Computed properties of Ta3Nb3Br16 (Cm)

The starting structure is that of Nb3Br8 (R-3m), with half of the Nb replaced by Ta in one ordered arrangement.

PBE+D3(BJ): plane-wave DFT (GPAW), gave the structure
HSE06: hybrid DFT (Quantum ESPRESSO), at the PBE+D3(BJ) geometry

Computing times, on virtual CPUs of a shared server
Method | k-points | One run
PBE+D3(BJ) (GPAW) | 4×4×2 | 4.1 min on 8 CPUs
rSCAN (VASP) | 4×4×2 | not given
HSE06 (Quantum ESPRESSO) | 2×2×1 | not given
One run is the wall time to compute the 22-atom cell from scratch, at fixed geometry with those k-points, plus any analysis of its bands, orbitals and charges, which differs between methods.

The HSE06 k-mesh misses a band edge, which was reached by a step of 0.37 eV along the PBE+D3(BJ) bands. The formation energy's elemental references include the Br2 molecule.

Band gap (eV): PBE+D3(BJ) gives 0.06, HSE06 gives 0.16
Formation energy (eV/atom): PBE+D3(BJ) gives −1.115
Volume per atom (Å³): PBE+D3(BJ) gives 25.18

The PBE+D3(BJ) gap is so narrow that the bands may be crossed or inverted.

At 0 K, the machine-learned potential SevenNet-l3i5+D3(BJ) finds no imaginary vibration at the zone centre.

The crystal is monoclinic, Cm (No. 8), with a = 12.203 Å, b = 7.044 Å, c = 13.518 Å, β = 107.5°. Its sites are Br 2a (0.6354, 0, 0.9066), 2a (0.3639, 0, 0.0927), 2a (0.7859, 0, 0.3564), 2a (0.2150, 0, 0.6434), 4b (0.3746, 0.255, 0.8644), 4b (0.0430, 0.249, 0.3839), 2a (0.2934, 0, 0.3827), 2a (0.7047, 0, 0.6157), 4b (0.4540, 0.249, 0.6170), 4b (0.1283, 0.245, 0.1356), 2a (0.8828, 0, 0.1360), 2a (0.1194, 0, 0.8649); Nb 4b (0.1517, 0.298, 0.7525), 2a (0.5505, 0, 0.2476); Ta 2a (0.4493, 0, 0.7532), 4b (0.3482, 0.202, 0.2470).